Relaxed structures: CrPtO2

Biaxial strain was applied to CrPtO2 in the (010) plane. Positive strain is tensile. Indices refer to the conventional cell of the ordered crystal (C2/m). The atoms and the rest of the lattice relaxed, so that the only stress is the imposed one.

CrPtO2 (C2/m), -2% biaxial strain in the (010) plane, spin-polarized, relaxed in PBEsol:
{"group": "C2/m", "cell": {"a": 4.737, "b": 2.967, "c": 6.177, "beta": 103.97}, "sites": [["Cr", "2d", 0, 0.5, 0.5], ["O", "4i", 0.1002, 0, 0.3289], ["Pt", "2a", 0, 0, 0]]}

CrPtO2 (C2/m), -1% biaxial strain in the (010) plane, spin-polarized, relaxed in PBEsol:
{"group": "C2/m", "cell": {"a": 4.785, "b": 2.934, "c": 6.24, "beta": 103.97}, "sites": [["Cr", "2d", 0, 0.5, 0.5], ["O", "4i", 0.1026, 0, 0.328], ["Pt", "2a", 0, 0, 0]]}

CrPtO2 (C2/m), +1% biaxial strain in the (010) plane, spin-polarized, relaxed in PBEsol:
{"group": "C2/m", "cell": {"a": 4.882, "b": 2.877, "c": 6.367, "beta": 103.97}, "sites": [["Cr", "2d", 0, 0.5, 0.5], ["O", "4i", 0.1067, 0, 0.3268], ["Pt", "2a", 0, 0, 0]]}

CrPtO2 (C2/m), +2% biaxial strain in the (010) plane, spin-polarized, relaxed in PBEsol:
{"group": "C2/m", "cell": {"a": 4.93, "b": 2.853, "c": 6.43, "beta": 103.97}, "sites": [["Cr", "2d", 0, 0.5, 0.5], ["O", "4i", 0.1084, 0, 0.3265], ["Pt", "2a", 0, 0, 0]]}

CrPtO2 (C2/m), +2% biaxial strain in the (010) plane, other dimensions held, spin-polarized, relaxed in PBEsol:
{"group": "C2/m", "cell": {"a": 4.93, "b": 2.904, "c": 6.43, "beta": 103.97}, "sites": [["Cr", "2d", 0, 0.5, 0.5], ["O", "4i", 0.1071, 0, 0.3276], ["Pt", "2a", 0, 0, 0]]}
